Trigonal Ni3PtCu3 from first principles

This crystal was derived from Co3PtCu3 (R3m; itself made from Co by substitution) by replacing Co by Ni.

PBEsol: plane-wave DFT (VASP), gave the structure
SevenNet-l3i5: machine-learned potential, relaxed for itself
r2SCAN: meta-GGA DFT (VASP), at the PBEsol geometry

Computing times, on virtual CPUs of a shared Intel Xeon server
Method | k-points | One run
PBEsol (VASP) | 18×18×18 | not given
r2SCAN (VASP) | 18×18×18 | not given
SevenNet-l3i5 | n/a | under 1 s on 1 CPU
PBEsol+DMFT (w2dynamics) | 16×16×16 | 13 min on 16 CPUs
One run is the wall time to compute the 7-atom cell from scratch, at fixed geometry with those k-points, plus any analysis of its bands, orbitals and charges, which differs between methods. DMFT's k-points and times are for primitive cells, which can have fewer atoms, and one run covers its bands and all the iterations of its loop.

The density of states is a broadened average over interpolated bands, and can be 20% or more from the value at the Fermi level itself. The spins were started parallel, and another order may lie lower.

The crystal is trigonal, R3m (No. 160, hexagonal axes), with a = 2.566 Å, c = 42.950 Å. Its sites are Ni 3a (0, 0, 0.2879), 3a (0, 0, 0.1393), 3a (0, 0, 0.7137); Cu 3a (0, 0, 0.0008), 3a (0, 0, 0.5752), 3a (0, 0, 0.4265); Pt 3a (0, 0, 0.8567).

Property | Method and value
Formation energy (eV/atom) | PBEsol gives 0.031, SevenNet-l3i5 gives 0.051
Spin moment per atom (μB) | PBEsol gives 0.12, r2SCAN gives 0.24
Volume per atom (Å³) | PBEsol gives 11.66, SevenNet-l3i5 gives 12.18
Bulk modulus (GPa) | SevenNet-l3i5 gives 173
Density of states at E_F (states/eV per atom) | PBEsol gives 1.07, r2SCAN gives 0.85

It has no band gap in PBEsol, and the states at the Fermi level are mainly Ni d. Dynamical mean-field theory (PBEsol+DMFT in w2dynamics; U = 8.5 eV and J = 0.93 eV on Ni d) describes the paramagnet at 600 K. Such results depend on U and J. The paramagnet is a Fermi liquid. It has a mass enhancement of 2.2 and no large unscreened d moment.

At 0 K, SevenNet-l3i5 finds no imaginary vibration at the zone centre. In PBEsol it is unstable against its elements.